Relaxed structures: CdMg2ZnS4

The Cd and Mg atoms of CdMg2ZnS4 were arranged in different patterns on the sites that they share. All patterns used one cell of 16 atoms with 6 of these sites, and the atoms and the lattice relaxed.

CdMg2ZnS4 (P3m1), P3m1 order with 30% unlike pairs, relaxed in HSE06 (VASP):
{"group": "P3m1", "cell": {"a": 4.003, "c": 26.129}, "sites": [["Cd", "1b", "1/3", "2/3", 0.2519], ["Cd", "1c", "2/3", "1/3", 0.6275], ["Mg", "1b", "1/3", "2/3", 0.4962], ["Mg", "1b", "1/3", "2/3", 0.7549], ["Mg", "1b", "1/3", "2/3", 0.9959], ["Mg", "1c", "2/3", "1/3", 0.1208], ["S", "1a", 0, 0, 0.4666], ["S", "1a", 0, 0, 0.9661], ["S", "1b", "1/3", "2/3", 0.0897], ["S", "1b", "1/3", "2/3", 0.3494], ["S", "1b", "1/3", "2/3", 0.5898], ["S", "1b", "1/3", "2/3", 0.8488], ["S", "1c", "2/3", "1/3", 0.2144], ["S", "1c", "2/3", "1/3", 0.7247], ["Zn", "1a", 0, 0, 0.3767], ["Zn", "1a", 0, 0, 0.8764]]}

CdMg2ZnS4 (P3m1), P3m1 order with 30% unlike pairs, relaxed in PBEsol (Quantum ESPRESSO):
{"group": "P3m1", "cell": {"a": 3.974, "c": 25.989}, "sites": [["Cd", "1b", "1/3", "2/3", 0.2529], ["Cd", "1c", "2/3", "1/3", 0.6275], ["Mg", "1b", "1/3", "2/3", 0.496], ["Mg", "1b", "1/3", "2/3", 0.7549], ["Mg", "1b", "1/3", "2/3", 0.9956], ["Mg", "1c", "2/3", "1/3", 0.1215], ["S", "1a", 0, 0, 0.4657], ["S", "1a", 0, 0, 0.9652], ["S", "1b", "1/3", "2/3", 0.0898], ["S", "1b", "1/3", "2/3", 0.3499], ["S", "1b", "1/3", "2/3", 0.59], ["S", "1b", "1/3", "2/3", 0.8492], ["S", "1c", "2/3", "1/3", 0.2155], ["S", "1c", "2/3", "1/3", 0.7241], ["Zn", "1a", 0, 0, 0.3763], ["Zn", "1a", 0, 0, 0.876]]}

CdMg2ZnS4 (P3m1), P3m1 order with 30% unlike pairs, relaxed in r2SCAN (VASP):
{"group": "P3m1", "cell": {"a": 3.99, "c": 26.122}, "sites": [["Cd", "1b", "1/3", "2/3", 0.2525], ["Cd", "1c", "2/3", "1/3", 0.6278], ["Mg", "1b", "1/3", "2/3", 0.496], ["Mg", "1b", "1/3", "2/3", 0.7552], ["Mg", "1b", "1/3", "2/3", 0.9957], ["Mg", "1c", "2/3", "1/3", 0.1208], ["S", "1a", 0, 0, 0.4661], ["S", "1a", 0, 0, 0.9657], ["S", "1b", "1/3", "2/3", 0.0895], ["S", "1b", "1/3", "2/3", 0.3498], ["S", "1b", "1/3", "2/3", 0.5895], ["S", "1b", "1/3", "2/3", 0.849], ["S", "1c", "2/3", "1/3", 0.2143], ["S", "1c", "2/3", "1/3", 0.7249], ["Zn", "1a", 0, 0, 0.3768], ["Zn", "1a", 0, 0, 0.8764]]}

CdMg2ZnS4 (P3m1), P3m1 order with 10% unlike pairs, relaxed in HSE06 (VASP):
{"group": "P3m1", "cell": {"a": 4.003, "c": 26.126}, "sites": [["Cd", "1b", "1/3", "2/3", 0.9953], ["Cd", "1c", "2/3", "1/3", 0.1301], ["Mg", "1b", "1/3", "2/3", 0.2576], ["Mg", "1b", "1/3", "2/3", 0.4986], ["Mg", "1b", "1/3", "2/3", 0.7475], ["Mg", "1c", "2/3", "1/3", 0.6236], ["S", "1a", 0, 0, 0.4688], ["S", "1a", 0, 0, 0.9585], ["S", "1b", "1/3", "2/3", 0.0926], ["S", "1b", "1/3", "2/3", 0.3515], ["S", "1b", "1/3", "2/3", 0.5924], ["S", "1b", "1/3", "2/3", 0.8415], ["S", "1c", "2/3", "1/3", 0.2274], ["S", "1c", "2/3", "1/3", 0.7171], ["Zn", "1a", 0, 0, 0.379], ["Zn", "1a", 0, 0, 0.8686]]}

CdMg2ZnS4 (P3m1), P3m1 order with 10% unlike pairs, relaxed in PBEsol (Quantum ESPRESSO):
{"group": "P3m1", "cell": {"a": 3.974, "c": 25.984}, "sites": [["Cd", "1b", "1/3", "2/3", 0.9956], ["Cd", "1c", "2/3", "1/3", 0.1296], ["Mg", "1b", "1/3", "2/3", 0.2571], ["Mg", "1b", "1/3", "2/3", 0.4979], ["Mg", "1b", "1/3", "2/3", 0.7489], ["Mg", "1c", "2/3", "1/3", 0.6239], ["S", "1a", 0, 0, 0.4674], ["S", "1a", 0, 0, 0.9588], ["S", "1b", "1/3", "2/3", 0.0922], ["S", "1b", "1/3", "2/3", 0.3515], ["S", "1b", "1/3", "2/3", 0.592], ["S", "1b", "1/3", "2/3", 0.8432], ["S", "1c", "2/3", "1/3", 0.2264], ["S", "1c", "2/3", "1/3", 0.7177], ["Zn", "1a", 0, 0, 0.3782], ["Zn", "1a", 0, 0, 0.8695]]}

CdMg2ZnS4 (P3m1), P3m1 order with 10% unlike pairs, relaxed in r2SCAN (VASP):
{"group": "P3m1", "cell": {"a": 3.991, "c": 26.109}, "sites": [["Cd", "1b", "1/3", "2/3", 0.9953], ["Cd", "1c", "2/3", "1/3", 0.1304], ["Mg", "1b", "1/3", "2/3", 0.2579], ["Mg", "1b", "1/3", "2/3", 0.4983], ["Mg", "1b", "1/3", "2/3", 0.7479], ["Mg", "1c", "2/3", "1/3", 0.6236], ["S", "1a", 0, 0, 0.4684], ["S", "1a", 0, 0, 0.9579], ["S", "1b", "1/3", "2/3", 0.0924], ["S", "1b", "1/3", "2/3", 0.3518], ["S", "1b", "1/3", "2/3", 0.5922], ["S", "1b", "1/3", "2/3", 0.8417], ["S", "1c", "2/3", "1/3", 0.2276], ["S", "1c", "2/3", "1/3", 0.7171], ["Zn", "1a", 0, 0, 0.379], ["Zn", "1a", 0, 0, 0.8686]]}
